Computed properties of W4BS (I-4m2)

This crystal was built from W4CS (I-4m2; itself made from Mo2N by substitution) by replacing C by B.

Method
We optimised the atoms and lattice with plane-wave PBE in Quantum ESPRESSO, keeping the symmetry. For comparison we relaxed it with the machine-learned potential PET-MAD-S 1.6.

Computing times, on virtual CPUs of a shared server
Method | k-points | One run
PBE (Quantum ESPRESSO) | 10×10×10 | 2.4 min on 8 CPUs
PET-MAD-S 1.6 | n/a | under 1 s on 1 CPU
One run is the wall time to compute the 6-atom cell from scratch, at fixed geometry with those k-points, plus any analysis of its bands, orbitals and charges, which differs between methods.

A machine-learned potential finds that this structure, once disturbed, distorts and gains at least 193 meV per atom. The density of states is a broadened average over interpolated bands, and can be 20% or more from the value at the Fermi level itself. The formation energy's elemental references include the S8 molecule.

Properties
Method | Formation energy (eV/atom) | Volume per atom (Å³) | Density of states at E_F (states/eV per atom)
PBE | 0.403 | 14.35 | 0.63
PET-MAD-S 1.6 | 0.427 | 14.15 | n/a

It has no band gap in PBE, and the states at the Fermi level are mainly W d.

Stability
At 0 K, PET-MAD-S 1.6 finds it unstable, with imaginary vibration at the zone centre (down to 97i cm⁻¹). In PBE it is unstable against its elements.

Structure
The crystal is tetragonal (I-4m2). Its primitive cell in POSCAR format:
W4BS
1.0
-2.2927 2.2927 4.095
2.2927 -2.2927 4.095
2.2927 2.2927 -4.095
B S W
1 1 4
Direct
0.25 0.75 0.5
0.5 0.5 0
0.9841 0.4841 0.5
0.2171 0.2171 0
0.5159 0.0159 0.5
0.7829 0.7829 0